Relaxed structures: La2Pt4CuSi3

In La2Pt4CuSi3, one Si atom in 9 (5-fold site) was replaced by Ge, As or In. All runs used one cell of 30 atoms, in which the atoms and the lattice relaxed.

La2Pt4CuSi3 (C222), relaxed in r2SCAN:
{"group": "C222", "cell": {"a": 6.071, "b": 6.09, "c": 9.895}, "sites": [["Cu", "2c", 0, 0.5, 0.5], ["La", "4k", 0.25, 0.25, 0.7403], ["Pt", "2a", 0, 0, 0], ["Pt", "2b", 0, 0.5, 0], ["Pt", "4k", 0.25, 0.25, 0.3702], ["Si", "2d", 0, 0, 0.5], ["Si", "4k", 0.25, 0.25, 0.1277]]}

Ge substituting for Si (5-fold site) in La2Pt4CuSi3 (C222), 1 in 9, relaxed in r2SCAN:
30
Lattice="4.3226 4.3153 0 -8.6174 4.2875 0 0 0 9.908" pbc="T T T"
Pt -2.262 2.211 0.035
Pt 0.077 4.288 0.032
Pt 4.255 4.334 0.032
Pt -6.346 6.383 0.035
Pt -2.143 6.454 0
Si -6.5 4.27 1.265
Si -2.108 4.323 1.265
Si 2.166 4.311 1.284
La -4.314 2.154 2.569
La 0.005 2.153 2.584
La -4.294 6.439 2.569
Pt -6.456 4.283 3.667
Pt -2.153 4.311 3.667
Pt 2.166 4.311 3.68
Cu -2.213 2.155 4.944
Si 0.002 4.338 4.943
Cu -6.395 6.438 4.944
Si -4.287 8.571 4.943
Si -4.304 4.297 4.961
Cu -2.143 6.454 4.96
Pt 0.005 2.153 6.09
Pt -4.28 6.446 6.267
Pt -0.006 6.463 6.267
La -6.458 4.301 7.337
La -2.15 4.292 7.337
La 2.166 4.311 7.325
Ge 0.005 2.153 8.587
Si -0.024 6.431 8.656
Si -4.262 6.477 8.656
Pt -4.304 4.297 9.904

Ge substituting for Si (5-fold site) in La2Pt4CuSi3 (C222), 1 in 9, relaxed in PBEsol:
30
Lattice="4.2904 4.2859 0 -8.5247 4.2296 0 0 0 9.8733" pbc="T T T"
Pt -2.188 2.143 0.032
Pt 0.038 4.288 0.033
Pt -6.318 6.354 0.032
Pt -2.108 6.391 0.001
Pt -4.253 8.494 0.033
Si -6.403 4.235 1.276
Si -2.103 4.262 1.276
Si 2.155 4.277 1.282
La -4.268 2.124 2.562
La 0.009 2.134 2.579
La -4.238 6.373 2.562
Pt -6.384 4.232 3.655
Pt -2.122 4.265 3.655
Pt 2.155 4.277 3.659
Cu -2.188 2.128 4.927
Si -4.253 4.248 4.944
Si 0.014 4.301 4.925
Cu -6.318 6.369 4.927
Cu -2.108 6.391 4.939
Si -4.229 8.482 4.925
Pt 0.009 2.134 6.074
Pt -4.222 6.376 6.246
Pt 0.006 6.406 6.246
La -6.388 4.246 7.308
La -2.118 4.251 7.308
La 2.155 4.277 7.299
Ge 0.009 2.134 8.547
Si -4.225 6.388 8.614
Si 0.01 6.395 8.614
Pt -4.253 4.248 9.872

As substituting for Si (5-fold site) in La2Pt4CuSi3 (C222), 1 in 9, relaxed in r2SCAN:
30
Lattice="4.3633 4.3393 0 -8.6074 4.2194 0 0 0 9.9151" pbc="T T T"
Pt -0.121 0.071 0.028
Pt 0.161 4.228 0.028
Pt -2.102 6.429 0.011
Pt -2.288 2.19 0.079
Pt -6.28 6.329 0.079
Si -6.522 4.213 1.259
Si -2.046 4.306 1.259
Si 2.201 4.319 1.322
La -4.303 2.126 2.541
La -4.265 6.392 2.541
La 0.02 2.15 2.602
Pt -6.429 4.212 3.66
Pt -2.139 4.306 3.66
Pt 2.201 4.319 3.707
Cu -2.254 2.155 4.948
Si 0.016 4.369 4.935
Cu -6.314 6.363 4.948
Si -4.22 8.489 4.935
Si -4.284 4.259 4.977
Cu -2.102 6.429 4.982
Pt 0.02 2.15 5.965
Pt -4.229 6.405 6.311
Pt 0.024 6.453 6.311
La 2.201 4.319 7.335
La -6.442 4.264 7.363
La -2.126 4.255 7.363
As 0.02 2.15 8.466
Si 0.008 6.392 8.695
Si -4.213 6.466 8.695
Pt -4.284 4.259 9.893

As substituting for Si (5-fold site) in La2Pt4CuSi3 (C222), 1 in 9, relaxed in PBEsol:
30
Lattice="4.3076 4.2898 0 -8.5293 4.2032 0 0 0 9.879" pbc="T T T"
Pt -0.099 0.066 0.031
Pt 0.128 4.195 0.031
Pt -2.097 6.377 0.013
Pt -2.234 2.17 0.057
Pt -6.267 6.294 0.057
Si -6.454 4.193 1.268
Si -2.046 4.271 1.268
Si 2.168 4.275 1.323
La -4.262 2.119 2.534
La -4.239 6.345 2.534
La 0.014 2.13 2.598
Pt -6.373 4.194 3.646
Pt -2.128 4.27 3.646
Pt 2.168 4.275 3.691
Cu -2.236 2.139 4.931
Si 0.006 4.332 4.918
Cu -6.265 6.325 4.931
Si -4.199 8.422 4.918
Si -4.25 4.232 4.958
Cu -2.097 6.377 4.956
Pt 0.014 2.13 5.961
Pt -4.197 6.355 6.289
Pt 0.004 6.399 6.289
La -6.385 4.238 7.332
La -2.115 4.226 7.332
La 2.168 4.275 7.306
As 0.014 2.13 8.437
Si 0.002 6.339 8.653
Si -4.195 6.415 8.653
Pt -4.25 4.232 9.866

In substituting for Si (5-fold site) in La2Pt4CuSi3 (C222), 1 in 9, relaxed in r2SCAN:
30
Lattice="4.2859 4.2797 0 -8.8425 4.55 0 0 0 9.7985" pbc="T T T"
Pt -2.515 2.343 0.103
Pt -0.213 4.645 0.096
Pt -6.418 6.577 0.103
Pt -4.434 8.555 0.096
Si 2.098 4.325 1.049
Si -6.6 4.461 1.297
Si -2.332 4.459 1.297
La -0.045 2.185 2.464
La -4.458 2.298 2.609
La -4.475 6.622 2.609
Pt 2.098 4.325 3.496
Pt -2.271 4.399 3.701
Pt -6.662 4.52 3.701
Cu -2.264 2.156 4.862
Cu 2.173 2.214 4.862
Si 4.242 4.279 4.868
Si -0.046 4.371 4.868
Si -4.466 4.46 4.926
Cu -2.323 6.6 4.919
Pt -0.045 2.185 6.001
Pt -0.129 6.545 6.133
Pt -4.518 6.655 6.133
La -2.264 4.401 7.229
La -6.669 4.519 7.229
La 2.098 4.325 7.254
Si -4.518 2.372 8.489
Si -4.415 6.548 8.489
In -0.045 2.185 8.724
Pt -4.466 4.46 9.788
Pt -2.323 6.6 9.784

In substituting for Si (5-fold site) in La2Pt4CuSi3 (C222), 1 in 9, relaxed in PBEsol:
30
Lattice="4.1305 4.1242 0 -8.8182 4.6813 0 0 0 9.8444" pbc="T T T"
Pt -4.502 4.496 0.006
Pt -2.437 6.558 0.011
Pt -2.51 2.396 0.096
Pt -0.342 4.564 0.097
Pt -6.494 6.596 0.096
Pt -4.531 8.552 0.097
Si 1.972 4.217 1.018
Si -6.577 4.52 1.365
Si -2.426 4.471 1.365
La -0.093 2.155 2.471
La -4.442 2.362 2.632
La -4.562 6.629 2.632
Pt 1.972 4.217 3.448
Pt -2.329 4.376 3.742
Pt -6.675 4.616 3.742
Cu -2.288 2.138 4.875
Cu 2.103 2.172 4.875
Si 4.068 4.122 4.885
Si -0.123 4.312 4.885
Cu -2.437 6.558 4.949
Si -4.502 4.496 4.952
Pt -0.093 2.155 6.028
Pt -0.266 6.453 6.169
Pt -4.607 6.662 6.169
La -2.332 4.389 7.249
La -6.672 4.602 7.249
La 1.972 4.217 7.269
Si -4.505 2.437 8.515
Si -4.499 6.554 8.515
In -0.093 2.155 8.729
